Tetragonal SrNiSO2 from first principles

This crystal was derived from SrFeSO2 (P4/mmm; itself made from SrFeO3 by substitution) by replacing Fe by Ni.

Method
We optimised the atoms and lattice with plane-wave PBEsol in Quantum ESPRESSO, keeping the symmetry. We then ran r2SCAN (VASP) and revPBE (VASP) on the result. For comparison we relaxed it with the machine-learned potential CHGNet 0.3.0.

Computing times, on virtual CPUs of a shared server
Method | k-points | One run
PBEsol (Quantum ESPRESSO) | 9×9×8 | 2.9 min on 2 CPUs
revPBE (VASP) | 9×9×8 | not given
r2SCAN (VASP) | 9×9×8 | not given
CHGNet 0.3.0 | n/a | under 1 s on 1 CPU
One run is the wall time to compute the 5-atom cell from scratch, at fixed geometry with those k-points, plus any analysis of its bands, orbitals and charges, which differs between methods.

A machine-learned potential finds that this structure, once disturbed, distorts and gains at least 431 meV per atom. The formation energy's elemental references include the S8 molecule. The density of states is a broadened average over interpolated bands, and can be 20% or more from the value at the Fermi level itself. The spins were started parallel, and another order may lie lower.

Structure
The crystal is tetragonal (P4/mmm). Its primitive cell in extended XYZ format, in Å:
5
Lattice="3.947 0 0 0 3.947 0 0 0 4.402" pbc="T T T"
O 0 1.973 2.201
O 1.973 0 2.201
S 1.973 1.973 0
Ni 1.973 1.973 2.201
Sr 0 0 0

Properties
Property | Method and value
Formation energy (eV/atom) | PBEsol gives −1.099
Spin moment per atom (μB) | PBEsol gives 0.25, r2SCAN gives 0.29, revPBE gives 0.16
Volume per atom (Å³) | PBEsol gives 13.72, CHGNet 0.3.0 gives 14.21
Bulk modulus (GPa) | CHGNet 0.3.0 gives 82
Density of states at E_F (states/eV per atom) | PBEsol gives 1.02, r2SCAN gives 0.69, revPBE gives 1.04

It has no band gap in PBEsol, and the states at the Fermi level are mainly O p and Ni d.

Stability
At 0 K, CHGNet 0.3.0 finds it unstable, with imaginary vibration at the zone centre (down to 194i cm⁻¹).